Relaxed structures: Mg3BN3

In Mg3BN3, one Mg atom in 18 (3-fold site) was replaced by Sc, Zr or Hf. All runs used one cell of 42 atoms, in which the atoms and the lattice relaxed.

Sc substituting for Mg (3-fold site) in Mg3BN3 (P63/mmc), 1 in 18, relaxed in r2SCAN:
{"group": "P-62m", "cell": {"a": 6.208, "c": 15.692}, "sites": [["B", "2e", 0, 0, 0.2424], ["B", "4h", "1/3", "2/3", 0.2496], ["Mg", "1b", 0, 0, 0.5], ["Mg", "2c", "1/3", "2/3", 0], ["Mg", "2d", "1/3", "2/3", 0.5], ["Mg", "6i", 0, 0.3314, 0.3706], ["Mg", "6i", 0, 0.659, 0.1314], ["N", "2e", 0, 0, 0.156], ["N", "2e", 0, 0, 0.3275], ["N", "3f", 0, 0.6658, 0], ["N", "3g", 0, 0.3312, 0.5], ["N", "4h", "1/3", "2/3", 0.1636], ["N", "4h", "1/3", "2/3", 0.3345], ["Sc", "1a", 0, 0, 0]]}

Sc substituting for Mg (3-fold site) in Mg3BN3 (P63/mmc), 1 in 18, relaxed in PBEsol:
{"group": "P-62m", "cell": {"a": 6.208, "c": 15.699}, "sites": [["B", "2e", 0, 0, 0.2583], ["B", "4h", "1/3", "2/3", 0.2505], ["Mg", "1a", 0, 0, 0], ["Mg", "2c", "1/3", "2/3", 0], ["Mg", "2d", "1/3", "2/3", 0.5], ["Mg", "6i", 0, 0.3408, 0.3686], ["Mg", "6i", 0, 0.6689, 0.1296], ["N", "2e", 0, 0, 0.1727], ["N", "2e", 0, 0, 0.345], ["N", "3f", 0, 0.6689, 0], ["N", "3g", 0, 0.333, 0.5], ["N", "4h", "1/3", "2/3", 0.1652], ["N", "4h", "1/3", "2/3", 0.3369], ["Sc", "1b", 0, 0, 0.5]]}

Zr substituting for Mg (3-fold site) in Mg3BN3 (P63/mmc), 1 in 18, spin-polarized, relaxed in r2SCAN:
{"group": "P-62m", "cell": {"a": 6.262, "c": 15.5}, "sites": [["B", "2e", 0, 0, 0.2597], ["B", "4h", "1/3", "2/3", 0.2515], ["Mg", "1a", 0, 0, 0], ["Mg", "2c", "1/3", "2/3", 0], ["Mg", "2d", "1/3", "2/3", 0.5], ["Mg", "6i", 0, 0.344, 0.3652], ["Mg", "6i", 0, 0.6687, 0.1306], ["N", "2e", 0, 0, 0.1736], ["N", "2e", 0, 0, 0.3478], ["N", "3f", 0, 0.6692, 0], ["N", "3g", 0, 0.3338, 0.5], ["N", "4h", "1/3", "2/3", 0.1657], ["N", "4h", "1/3", "2/3", 0.339], ["Zr", "1b", 0, 0, 0.5]]}

Zr substituting for Mg (3-fold site) in Mg3BN3 (P63/mmc), 1 in 18, spin-polarized, relaxed in PBEsol:
{"group": "P-62m", "cell": {"a": 6.264, "c": 15.488}, "sites": [["B", "2e", 0, 0, 0.2395], ["B", "4h", "1/3", "2/3", 0.2482], ["Mg", "1b", 0, 0, 0.5], ["Mg", "2c", "1/3", "2/3", 0], ["Mg", "2d", "1/3", "2/3", 0.5], ["Mg", "6i", 0, 0.3311, 0.369], ["Mg", "6i", 0, 0.6562, 0.1348], ["N", "2e", 0, 0, 0.1509], ["N", "2e", 0, 0, 0.326], ["N", "3f", 0, 0.6677, 0], ["N", "3g", 0, 0.3307, 0.5], ["N", "4h", "1/3", "2/3", 0.1602], ["N", "4h", "1/3", "2/3", 0.3345], ["Zr", "1a", 0, 0, 0]]}

Hf substituting for Mg (3-fold site) in Mg3BN3 (P63/mmc), 1 in 18, spin-polarized, relaxed in r2SCAN:
{"group": "P-62m", "cell": {"a": 6.266, "c": 15.434}, "sites": [["B", "2e", 0, 0, 0.2612], ["B", "4h", "1/3", "2/3", 0.2521], ["Hf", "1b", 0, 0, 0.5], ["Mg", "1a", 0, 0, 0], ["Mg", "2c", "1/3", "2/3", 0], ["Mg", "2d", "1/3", "2/3", 0.5], ["Mg", "6i", 0, 0.344, 0.3651], ["Mg", "6i", 0, 0.6688, 0.1312], ["N", "2e", 0, 0, 0.1748], ["N", "2e", 0, 0, 0.3498], ["N", "3f", 0, 0.6695, 0], ["N", "3g", 0, 0.33, 0.5], ["N", "4h", "1/3", "2/3", 0.166], ["N", "4h", "1/3", "2/3", 0.3401]]}

Hf substituting for Mg (3-fold site) in Mg3BN3 (P63/mmc), 1 in 18, spin-polarized, relaxed in PBEsol:
{"group": "P-62m", "cell": {"a": 6.274, "c": 15.409}, "sites": [["B", "2e", 0, 0, 0.2382], ["B", "4h", "1/3", "2/3", 0.2476], ["Hf", "1a", 0, 0, 0], ["Mg", "1b", 0, 0, 0.5], ["Mg", "2c", "1/3", "2/3", 0], ["Mg", "2d", "1/3", "2/3", 0.5], ["Mg", "6i", 0, 0.3311, 0.3684], ["Mg", "6i", 0, 0.6561, 0.1351], ["N", "2e", 0, 0, 0.149], ["N", "2e", 0, 0, 0.3251], ["N", "3f", 0, 0.6713, 0], ["N", "3g", 0, 0.3305, 0.5], ["N", "4h", "1/3", "2/3", 0.159], ["N", "4h", "1/3", "2/3", 0.3343]]}
